Relaxed structures: In3GaSbAs3

The amount of Te in strained In3GaSbAs3 was varied, by putting it in place of one As atom (site 2 of 3) in cells of 32 and 16 atoms. In each cell the atoms and the lattice normal to the strained plane relaxed.

In3GaSbAs3 (Pmm2), under +1% of biaxial strain in the (001) plane ({001} on the underlying tetragonal axes), relaxed in PBEsol (GPAW):
{"group": "Pmm2", "cell": {"a": 4.34, "b": 4.367, "c": 12.032}, "sites": [["As", "1a", 0, 0, 0.0035], ["As", "1d", 0.5, 0.5, 0.2531], ["As", "1d", 0.5, 0.5, 0.7545], ["Ga", "1b", 0, 0.5, 0.3628], ["In", "1b", 0, 0.5, 0.8799], ["In", "1c", 0.5, 0, 0.1286], ["In", "1c", 0.5, 0, 0.6308], ["Sb", "1a", 0, 0, 0.4868]]}

In3GaSbAs3 (Pmm2), under +1% of biaxial strain in the (001) plane ({001} on the underlying tetragonal axes), relaxed in LAK (VASP):
{"group": "Pmm2", "cell": {"a": 4.34, "b": 4.367, "c": 12.607}, "sites": [["As", "1a", 0, 0, 0.0037], ["As", "1d", 0.5, 0.5, 0.2536], ["As", "1d", 0.5, 0.5, 0.7546], ["Ga", "1b", 0, 0.5, 0.3625], ["In", "1b", 0, 0.5, 0.88], ["In", "1c", 0.5, 0, 0.1287], ["In", "1c", 0.5, 0, 0.6307], ["Sb", "1a", 0, 0, 0.4863]]}

In3GaSbAs3 (Pmm2), under +1% of biaxial strain in the (001) plane ({001} on the underlying tetragonal axes), relaxed in PBEsol+D3 (SIESTA):
{"group": "Pmm2", "cell": {"a": 4.34, "b": 4.367, "c": 12.051}, "sites": [["As", "1a", 0, 0, 0.0037], ["As", "1d", 0.5, 0.5, 0.2534], ["As", "1d", 0.5, 0.5, 0.7545], ["Ga", "1b", 0, 0.5, 0.3626], ["In", "1b", 0, 0.5, 0.88], ["In", "1c", 0.5, 0, 0.1289], ["In", "1c", 0.5, 0, 0.6305], ["Sb", "1a", 0, 0, 0.4865]]}

Te substituting for As (site 2 of 3) in In3GaSbAs3 (Pmm2), under +1% of biaxial strain in the (001) plane ({001} on the underlying tetragonal axes), 8.33% Te, relaxed in PBEsol (GPAW):
{"group": "Fmm2", "cell": {"a": 8.734, "b": 17.361, "c": 24.403}, "sites": [["As", "4a", 0, 0, 0.2491], ["As", "4a", 0, 0, 0.497], ["As", "4a", 0, 0, 0.747], ["As", "8c", 0, 0.2466, 0.4994], ["As", "8c", 0, 0.2497, 0.2477], ["As", "16e", 0.2497, 0.1265, 0.1245], ["Ga", "8c", 0, 0.125, 0.4436], ["Ga", "8c", 0, 0.1377, 0.9384], ["In", "8b", 0.25, 0.25, 0.0608], ["In", "8b", 0.25, 0.25, 0.3087], ["In", "8c", 0, 0.1239, 0.1862], ["In", "8c", 0, 0.1259, 0.6857], ["In", "8d", 0.2331, 0, 0.5656], ["In", "8d", 0.2473, 0, 0.8092], ["Sb", "16e", 0.2469, 0.1254, 0.3804], ["Te", "4a", 0, 0, 0.9968]]}

Te substituting for As (site 2 of 3) in In3GaSbAs3 (Pmm2), under +1% of biaxial strain in the (001) plane ({001} on the underlying tetragonal axes), 8.33% Te, relaxed in PBEsol+D3 (SIESTA):
{"group": "Fmm2", "cell": {"a": 8.734, "b": 17.361, "c": 24.448}, "sites": [["As", "4a", 0, 0, 0.2494], ["As", "4a", 0, 0, 0.4968], ["As", "4a", 0, 0, 0.7468], ["As", "8c", 0, 0.2463, 0.4992], ["As", "8c", 0, 0.2496, 0.2477], ["As", "16e", 0.2496, 0.1266, 0.1244], ["Ga", "8c", 0, 0.1248, 0.4437], ["Ga", "8c", 0, 0.1382, 0.9386], ["In", "8b", 0.25, 0.25, 0.0606], ["In", "8b", 0.25, 0.25, 0.3088], ["In", "8c", 0, 0.1236, 0.1862], ["In", "8c", 0, 0.1261, 0.6856], ["In", "8d", 0.2331, 0, 0.5655], ["In", "8d", 0.2467, 0, 0.8094], ["Sb", "16e", 0.2469, 0.1254, 0.3805], ["Te", "4a", 0, 0, 0.9968]]}

Te substituting for As (site 2 of 3) in In3GaSbAs3 (Pmm2), under +1% of biaxial strain in the (001) plane ({001} on the underlying tetragonal axes), 16.7% Te, relaxed in PBEsol (GPAW):
16
Lattice="4.3402 -4.3669 0 4.3402 4.3669 0 -4.3402 0 12.3902" pbc="T T T"
In 6.51 -0.138 1.466
In 2.17 0.138 1.466
As 2.17 2.183 3.137
Te 2.17 -2.183 3.16
Ga 4.5 -2.183 4.619
Ga 4.18 2.183 4.619
Sb 0 0 6.096
Sb 4.34 0 6.096
In -2.17 0.04 7.851
In 2.17 -0.04 7.851
As 2.17 2.183 9.302
As 2.17 -2.183 9.39
In -0.036 -2.183 10.857
In 0.036 2.183 10.857
As 0 0 12.373
As 4.34 0 12.373

Te substituting for As (site 2 of 3) in In3GaSbAs3 (Pmm2), under +1% of biaxial strain in the (001) plane ({001} on the underlying tetragonal axes), 16.7% Te, relaxed in LAK (VASP):
16
Lattice="4.3402 -4.3669 0 4.3402 4.3669 0 -4.3402 0 13.0112" pbc="T T T"
In 6.51 -0.133 1.546
In 2.17 0.133 1.546
Te 2.17 -2.183 3.327
As 2.17 2.183 3.291
Ga 4.515 -2.183 4.837
Ga 4.166 2.183 4.837
Sb 0 0 6.395
Sb 4.34 0 6.395
In -2.17 0.047 8.242
In 2.17 -0.047 8.242
As 2.17 2.183 9.774
As 2.17 -2.183 9.864
In -0.037 -2.183 11.401
In 0.037 2.183 11.401
As 0 0 13.001
As 4.34 0 13.001

Te substituting for As (site 2 of 3) in In3GaSbAs3 (Pmm2), under +1% of biaxial strain in the (001) plane ({001} on the underlying tetragonal axes), 16.7% Te, relaxed in PBEsol+D3 (SIESTA):
16
Lattice="4.3402 -4.3669 0 4.3402 4.3669 0 -4.3402 0 12.4213" pbc="T T T"
In 6.51 -0.139 1.475
In 2.17 0.139 1.475
Te 2.17 -2.183 3.165
As 2.17 2.183 3.153
Ga 4.5 -2.183 4.625
Ga 4.18 2.183 4.625
Sb 0 0 6.109
Sb 4.34 0 6.109
In 2.17 -0.05 7.868
In -2.17 0.05 7.868
As 2.17 2.183 9.312
As 2.17 -2.183 9.427
In -0.047 -2.183 10.885
In 0.047 2.183 10.885
As 0 0 12.405
As 4.34 0 12.405
